Relaxed structures: Cs2NaCrF6

In Cs2NaCrF6, every Cr atom was replaced by Fe or In. Each began in the structure of Cs2NaCrF6, and the atoms and the lattice relaxed within its symmetry.

Cs2NaCrF6 (Fm-3m), spin-polarized, relaxed in HSE06 (our DFT code):
{"group": "Fm-3m", "cell": {"a": 8.76}, "sites": [["Cr", "4b", 0, 0, 0.5], ["Cs", "8c", 0.25, 0.25, 0.25], ["F", "24e", 0, 0, 0.2796], ["Na", "4a", 0, 0, 0]]}

Cs2NaCrF6 (Fm-3m), spin-polarized, relaxed in PBEsol (our DFT code):
{"group": "Fm-3m", "cell": {"a": 8.645}, "sites": [["Cr", "4b", 0, 0, 0.5], ["Cs", "8c", 0.25, 0.25, 0.25], ["F", "24e", 0, 0, 0.2773], ["Na", "4a", 0, 0, 0]]}

Cs2NaCrF6 (Fm-3m), spin-polarized, relaxed in LDA (GPAW):
{"group": "Fm-3m", "cell": {"a": 8.419}, "sites": [["Cr", "4b", 0, 0, 0.5], ["Cs", "8c", 0.25, 0.25, 0.25], ["F", "24e", 0, 0, 0.2741], ["Na", "4a", 0, 0, 0]]}

Cs2NaCrF6 (Fm-3m), spin-polarized, relaxed in TPSS (VASP):
{"group": "Fm-3m", "cell": {"a": 8.778}, "sites": [["Cr", "4b", 0, 0, 0.5], ["Cs", "8c", 0.25, 0.25, 0.25], ["F", "24e", 0, 0, 0.2783], ["Na", "4a", 0, 0, 0]]}

Cs2NaCrF6 (Fm-3m), spin-polarized, relaxed in B1WC (VASP):
{"group": "Fm-3m", "cell": {"a": 8.631}, "sites": [["Cr", "4b", 0, 0, 0.5], ["Cs", "8c", 0.25, 0.25, 0.25], ["F", "24e", 0, 0, 0.2776], ["Na", "4a", 0, 0, 0]]}

Cs2NaFeF6 (Fm-3m), spin-polarized, relaxed in HSE06 (our DFT code):
{"group": "Fm-3m", "cell": {"a": 8.799}, "sites": [["Cs", "8c", 0.25, 0.25, 0.25], ["F", "24e", 0, 0, 0.2775], ["Fe", "4b", 0, 0, 0.5], ["Na", "4a", 0, 0, 0]]}

Cs2NaFeF6 (Fm-3m), spin-polarized, relaxed in r2SCAN (our DFT code):
{"group": "Fm-3m", "cell": {"a": 8.717}, "sites": [["Cs", "8c", 0.25, 0.25, 0.25], ["F", "24e", 0, 0, 0.2752], ["Fe", "4b", 0, 0, 0.5], ["Na", "4a", 0, 0, 0]]}

Cs2NaFeF6 (Fm-3m), spin-polarized, relaxed in TPSS (VASP):
{"group": "Fm-3m", "cell": {"a": 8.82}, "sites": [["Cs", "8c", 0.25, 0.25, 0.25], ["F", "24e", 0, 0, 0.2759], ["Fe", "4b", 0, 0, 0.5], ["Na", "4a", 0, 0, 0]]}

Cs2NaInF6 (Fm-3m), relaxed in HSE06 (our DFT code):
{"group": "Fm-3m", "cell": {"a": 8.977}, "sites": [["Cs", "8c", 0.25, 0.25, 0.25], ["F", "24e", 0, 0, 0.2669], ["In", "4b", 0, 0, 0.5], ["Na", "4a", 0, 0, 0]]}

Cs2NaInF6 (Fm-3m), relaxed in r2SCAN (our DFT code):
{"group": "Fm-3m", "cell": {"a": 8.887}, "sites": [["Cs", "8c", 0.25, 0.25, 0.25], ["F", "24e", 0, 0, 0.2645], ["In", "4b", 0, 0, 0.5], ["Na", "4a", 0, 0, 0]]}

Cs2NaInF6 (Fm-3m), relaxed in LDA (GPAW):
{"group": "Fm-3m", "cell": {"a": 8.633}, "sites": [["Cs", "8c", 0.25, 0.25, 0.25], ["F", "24e", 0, 0, 0.2609], ["In", "4b", 0, 0, 0.5], ["Na", "4a", 0, 0, 0]]}

Cs2NaInF6 (Fm-3m), relaxed in TPSS (VASP):
{"group": "Fm-3m", "cell": {"a": 9.018}, "sites": [["Cs", "8c", 0.25, 0.25, 0.25], ["F", "24e", 0, 0, 0.2654], ["In", "4b", 0, 0, 0.5], ["Na", "4a", 0, 0, 0]]}

Cs2NaInF6 (Fm-3m), relaxed in B1WC (VASP):
{"group": "Fm-3m", "cell": {"a": 8.854}, "sites": [["Cs", "8c", 0.25, 0.25, 0.25], ["F", "24e", 0, 0, 0.2647], ["In", "4b", 0, 0, 0.5], ["Na", "4a", 0, 0, 0]]}

Cs2NaInF6 (Fm-3m), relaxed in LDA+U (SIESTA):
{"group": "Fm-3m", "cell": {"a": 8.652}, "sites": [["Cs", "8c", 0.25, 0.25, 0.25], ["F", "24e", 0, 0, 0.2595], ["In", "4b", 0, 0, 0.5], ["Na", "4a", 0, 0, 0]]}
